Relaxed structures: CdZnGe2As4

A uniaxial stress strained CdZnGe2As4 along [001]. Positive strain is tensile. The atoms and the rest of the lattice relaxed, so that the only stress is the imposed one.

CdZnGe2As4 (I-4), relaxed in HSE06 (VASP):
{"group": "I-4", "cell": {"a": 5.834, "c": 11.291}, "sites": [["As", "8g", 0.2331, 0.2394, 0.3704], ["Cd", "2a", 0, 0, 0], ["Ge", "2b", 0, 0, 0.5], ["Ge", "2c", 0, 0.5, 0.25], ["Zn", "2d", 0, 0.5, 0.75]]}

CdZnGe2As4 (I-4), relaxed in optPBE-vdW (VASP):
{"group": "I-4", "cell": {"a": 5.931, "c": 11.517}, "sites": [["As", "8g", 0.2365, 0.2388, 0.3704], ["Cd", "2a", 0, 0, 0], ["Ge", "2b", 0, 0, 0.5], ["Ge", "2c", 0, 0.5, 0.25], ["Zn", "2d", 0, 0.5, 0.75]]}

CdZnGe2As4 (I-4), -0.8% uniaxial strain along [001], relaxed in HSE06 (VASP):
{"group": "I-4", "cell": {"a": 5.849, "c": 11.202}, "sites": [["As", "8g", 0.2329, 0.2394, 0.3704], ["Cd", "2a", 0, 0, 0], ["Ge", "2b", 0, 0, 0.5], ["Ge", "2c", 0, 0.5, 0.25], ["Zn", "2d", 0, 0.5, 0.75]]}

CdZnGe2As4 (I-4), -0.8% uniaxial strain along [001], relaxed in PBEsol (VASP):
{"group": "I-4", "cell": {"a": 5.817, "c": 11.199}, "sites": [["As", "8g", 0.2377, 0.2386, 0.3701], ["Cd", "2a", 0, 0, 0], ["Ge", "2b", 0, 0, 0.5], ["Ge", "2c", 0, 0.5, 0.25], ["Zn", "2d", 0, 0.5, 0.75]]}

CdZnGe2As4 (I-4), -0.8% uniaxial strain along [001], relaxed in r2SCAN (VASP):
{"group": "I-4", "cell": {"a": 5.836, "c": 11.205}, "sites": [["As", "8g", 0.2349, 0.2384, 0.37], ["Cd", "2a", 0, 0, 0], ["Ge", "2b", 0, 0, 0.5], ["Ge", "2c", 0, 0.5, 0.25], ["Zn", "2d", 0, 0.5, 0.75]]}

CdZnGe2As4 (I-4), -0.8% uniaxial strain along [001], relaxed in optPBE-vdW (VASP):
{"group": "I-4", "cell": {"a": 5.947, "c": 11.425}, "sites": [["As", "8g", 0.2363, 0.2388, 0.3703], ["Cd", "2a", 0, 0, 0], ["Ge", "2b", 0, 0, 0.5], ["Ge", "2c", 0, 0.5, 0.25], ["Zn", "2d", 0, 0.5, 0.75]]}

CdZnGe2As4 (I-4), +0.8% uniaxial strain along [001], relaxed in HSE06 (VASP):
{"group": "I-4", "cell": {"a": 5.818, "c": 11.382}, "sites": [["As", "8g", 0.2334, 0.2394, 0.3705], ["Cd", "2a", 0, 0, 0], ["Ge", "2b", 0, 0, 0.5], ["Ge", "2c", 0, 0.5, 0.25], ["Zn", "2d", 0, 0.5, 0.75]]}

CdZnGe2As4 (I-4), +0.8% uniaxial strain along [001], relaxed in PBEsol (VASP):
{"group": "I-4", "cell": {"a": 5.785, "c": 11.38}, "sites": [["As", "8g", 0.2381, 0.2385, 0.3702], ["Cd", "2a", 0, 0, 0], ["Ge", "2b", 0, 0, 0.5], ["Ge", "2c", 0, 0.5, 0.25], ["Zn", "2d", 0, 0.5, 0.75]]}

CdZnGe2As4 (I-4), +0.8% uniaxial strain along [001], relaxed in r2SCAN (VASP):
{"group": "I-4", "cell": {"a": 5.805, "c": 11.386}, "sites": [["As", "8g", 0.2355, 0.2384, 0.3701], ["Cd", "2a", 0, 0, 0], ["Ge", "2b", 0, 0, 0.5], ["Ge", "2c", 0, 0.5, 0.25], ["Zn", "2d", 0, 0.5, 0.75]]}

CdZnGe2As4 (I-4), +0.8% uniaxial strain along [001], relaxed in optPBE-vdW (VASP):
{"group": "I-4", "cell": {"a": 5.915, "c": 11.609}, "sites": [["As", "8g", 0.2368, 0.2388, 0.3704], ["Cd", "2a", 0, 0, 0], ["Ge", "2b", 0, 0, 0.5], ["Ge", "2c", 0, 0.5, 0.25], ["Zn", "2d", 0, 0.5, 0.75]]}

CdZnGe2As4 (I-4), +1.6% uniaxial strain along [001], relaxed in HSE06 (VASP):
{"group": "I-4", "cell": {"a": 5.803, "c": 11.473}, "sites": [["As", "8g", 0.2336, 0.2394, 0.3705], ["Cd", "2a", 0, 0, 0], ["Ge", "2b", 0, 0, 0.5], ["Ge", "2c", 0, 0.5, 0.25], ["Zn", "2d", 0, 0.5, 0.75]]}

CdZnGe2As4 (I-4), +1.6% uniaxial strain along [001], relaxed in PBEsol (VASP):
{"group": "I-4", "cell": {"a": 5.769, "c": 11.47}, "sites": [["As", "8g", 0.2384, 0.2385, 0.3702], ["Cd", "2a", 0, 0, 0], ["Ge", "2b", 0, 0, 0.5], ["Ge", "2c", 0, 0.5, 0.25], ["Zn", "2d", 0, 0.5, 0.75]]}

CdZnGe2As4 (I-4), +1.6% uniaxial strain along [001], relaxed in r2SCAN (VASP):
{"group": "I-4", "cell": {"a": 5.791, "c": 11.476}, "sites": [["As", "8g", 0.2357, 0.2384, 0.3701], ["Cd", "2a", 0, 0, 0], ["Ge", "2b", 0, 0, 0.5], ["Ge", "2c", 0, 0.5, 0.25], ["Zn", "2d", 0, 0.5, 0.75]]}

CdZnGe2As4 (I-4), +1.6% uniaxial strain along [001], relaxed in optPBE-vdW (VASP):
{"group": "I-4", "cell": {"a": 5.899, "c": 11.702}, "sites": [["As", "8g", 0.2371, 0.2388, 0.3704], ["Cd", "2a", 0, 0, 0], ["Ge", "2b", 0, 0, 0.5], ["Ge", "2c", 0, 0.5, 0.25], ["Zn", "2d", 0, 0.5, 0.75]]}

CdZnGe2As4 (I-4), +1.6% uniaxial strain along [001], other dimensions held, relaxed in HSE06 (VASP):
{"group": "I-4", "cell": {"a": 5.834, "c": 11.473}, "sites": [["As", "8g", 0.2333, 0.2395, 0.3705], ["Cd", "2a", 0, 0, 0], ["Ge", "2b", 0, 0, 0.5], ["Ge", "2c", 0, 0.5, 0.25], ["Zn", "2d", 0, 0.5, 0.75]]}

CdZnGe2As4 (I-4), +1.6% uniaxial strain along [001], other dimensions held, relaxed in PBEsol (VASP):
{"group": "I-4", "cell": {"a": 5.801, "c": 11.47}, "sites": [["As", "8g", 0.2381, 0.2386, 0.3702], ["Cd", "2a", 0, 0, 0], ["Ge", "2b", 0, 0, 0.5], ["Ge", "2c", 0, 0.5, 0.25], ["Zn", "2d", 0, 0.5, 0.75]]}

CdZnGe2As4 (I-4), +1.6% uniaxial strain along [001], other dimensions held, relaxed in r2SCAN (VASP):
{"group": "I-4", "cell": {"a": 5.821, "c": 11.476}, "sites": [["As", "8g", 0.2354, 0.2385, 0.3702], ["Cd", "2a", 0, 0, 0], ["Ge", "2b", 0, 0, 0.5], ["Ge", "2c", 0, 0.5, 0.25], ["Zn", "2d", 0, 0.5, 0.75]]}

CdZnGe2As4 (I-4), +1.6% uniaxial strain along [001], other dimensions held, relaxed in optPBE-vdW (VASP):
{"group": "I-4", "cell": {"a": 5.931, "c": 11.702}, "sites": [["As", "8g", 0.2368, 0.2389, 0.3704], ["Cd", "2a", 0, 0, 0], ["Ge", "2b", 0, 0, 0.5], ["Ge", "2c", 0, 0.5, 0.25], ["Zn", "2d", 0, 0.5, 0.75]]}
